Relaxed structures: Ta2O5

Films of Ta2O5 with (110) faces were cut to different thicknesses. Each has the bulk's composition, and bare surfaces. The in-plane lattice was held at the bulk's, and all atoms relaxed.

The (110) surface of Ta2O5 (Cmmm), 7.4 Å film, relaxed in PBEsol (GPAW):
14
Lattice="3.8681 0 0 0 6.7853 0 0 0 19.0098" pbc="T T F"
O 0 1.01 6.542
O 1.934 5.823 6.816
Ta 0 5.963 7.217
O 0 3.978 7.395
Ta 0 2.226 8.01
O 1.934 2.1 8.233
O 0 6.62 8.929
O 0 2.343 10.081
O 1.934 0.078 10.777
Ta 0 6.738 10.999
O 0 4.986 11.614
Ta 0 3 11.793
O 1.934 3.141 12.193
O 0 1.169 12.468
